Trigonal CoIr2Si2 from first principles

This crystal was derived from RuIr2Si2 (P-3m1) by replacing Ru by Ni, then replacing Ni by Co.

The geometry is from r2SCAN (our DFT code, 500 eV cutoff) under symmetry constraints. Single-point runs followed with RPA@r2SCAN (VASP). Values from the hybrid HSE06 (our DFT code) and PBEsol (our DFT code) follow a separate relaxation.

Computing times, on virtual CPUs of a shared AMD EPYC server
Method | k-points | One run
r2SCAN (our DFT code) | 11×11×7 | 27 s on 1 CPU
r2SCAN (VASP) | 11×11×7 | not given
PBEsol (our DFT code) | 11×11×7 | 22 s on 1 CPU
r2SCAN+rVV10 (our DFT code) | 11×11×7 | 21 s on 1 CPU
OFR2 (VASP) | 11×11×7 | not given
HSE06 (our DFT code) | 10×10×7 | 43 s on 4 CPUs
RPA@r2SCAN (VASP) | n/a | not given
PBEsol+DMFT (w2dynamics) | 16×16×12 | not given
One run is the wall time to compute the 5-atom cell from scratch, at fixed geometry with those k-points, plus any analysis of its bands, orbitals and charges, which differs between methods. The RPA's time for a cell covers about twenty starts of its program, on the primitive cell and several k-meshes, which count as one run. DMFT's k-points and times are for primitive cells, which can have fewer atoms, and one run covers its bands and all the iterations of its loop.

The properties listed below are for a state with no moment on Co. The RPA's numerical error is about 5 meV per atom in a crystal with a clear gap and 15 in one without, or at times three times that, so it doesn't resolve smaller differences. Its formation energies count from magnetic elements whose own energies can be 0.1 to 0.2 eV per atom off. HSE06 tends to make a metal's bands too wide and its moments too large, so a GGA is often nearer to measurement. The density of states is a broadened average over interpolated bands, and can be 20% or more from the value at the Fermi level itself.

{"space_group": "P-3m1 (No. 164)", "abc_angstrom": [3.902, 3.902, 4.993], "angles": [90, 90, 120], "sites": [["Si", "2d", 0.6667, 0.3333, 0.1811], ["Co", "1a", 0, 0, 0], ["Ir", "2d", 0.3333, 0.6667, 0.3201]]}

Property | r2SCAN | HSE06 | PBEsol | RPA@r2SCAN
Formation energy (eV/atom) | −0.584 | −0.638 | −0.617 | −0.487
Volume per atom (Å³) | 13.17 | 13.06 | 13.08 | n/a
Bulk modulus (GPa) | n/a | 251 | 247 | n/a
Density of states within 0.4 eV of E_F (states/eV per atom) | 0.25 | 0.19 | 0.31 | n/a
Shear modulus (GPa) | n/a | 121 | 114 | n/a
Debye temperature from elasticity (K) | n/a | 435 | 423 | n/a

It has no band gap in r2SCAN, and the states at the Fermi level are mainly Ir d and Co d. It has none in HSE06 either. Dynamical mean-field theory (PBEsol+DMFT in w2dynamics; U = 7.3 eV and J = 0.88 eV on Co d) describes the paramagnet at 600 K. Such results depend on U and J. The paramagnet is a Fermi liquid. It has a mass enhancement of 1.1 and no large unscreened d moment.

At 0 K, PBEsol finds no imaginary vibration at the zone centre.